Crystal record: Ca2MgBiAs (Cmc21)

Ca2MgBiAs was built from Ca2MgPAs (Cmc21) by replacing P by Bi.

How was it computed?
We optimised the atoms and lattice with plane-wave r2SCAN in our DFT code, keeping the symmetry. We then ran the hybrid HSE06 (our DFT code) on the result. For comparison we relaxed it with PBEsol (our DFT code).

Computing times, on virtual CPUs of a shared AMD EPYC server
Method | k-points | One run
r2SCAN (our DFT code) | 6×4×6 | 2.3 min on 1 CPU
PBEsol (our DFT code) | 6×4×6 | 79 s on 1 CPU
r2SCAN+D3(BJ) (VASP) | 6×4×6 | not given
OFR2 (VASP) | 6×4×6 | not given
DD-RSH-CAM (VASP) | 4×2×4 | not given
HSE06 (our DFT code) | 4×2×4 | 73 s on 2 CPUs
One run is the wall time to compute the 10-atom cell from scratch, at fixed geometry with those k-points, plus any analysis of its bands, orbitals and charges, which differs between methods. One run of DD-RSH-CAM (VASP) leaves out the run for its permittivity.

Spin-orbit coupling is left out of the properties listed below, though the crystal holds Bi. For the thermal conductivity, force constants were fitted to randomly displaced supercells, with k-meshes of their own, for the phonons' Boltzmann equation with three-phonon, four-phonon and isotope scattering. The crystal is perfect, ordered and at its 0 K volume, and conduction and scattering by electrons are left out. With r2SCAN or PBEsol, half of about 90 measured crystals came within a fifth and nine in ten within a factor of 2, not counting the softest and most anharmonic, for which no value is given. Heat that tunnels between modes is added, by Wigner's formula. A random alloy can conduct several times less than an ordered one, and tens of times less if its masses differ widely. A learned potential lacks long-range dipole forces, and is typically 10 to 25% from DFT.

Where are the atoms?
The crystal is orthorhombic, Cmc21 (No. 36), with a = 4.522 Å, b = 17.398 Å, c = 7.079 Å. Its sites are Mg 4a (0, 0.5952, 0.334); Bi 4a (0, 0.1793, 0.214); Ca 4a (0, 0.0216, 0.990), 4a (0, 0.1883, 0.701); As 4a (0, 0.4420, 0.205).

What does the calculation predict?
Property | r2SCAN | HSE06 | PBEsol
Band gap (eV) | 0.91 | 1.11 | 0.37
Formation energy (eV/atom) | −1.064 | n/a | −0.903
Volume per atom (Å³) | 27.85 | n/a | 27.05
Mean lattice thermal conductivity at 300 K (W/(m K)) | 1.41 | n/a | n/a

In r2SCAN the gap is indirect; the valence edge is mainly Bi p and As p.

What is known of its stability?
At 0 K, r2SCAN finds no imaginary vibration at the zone centre.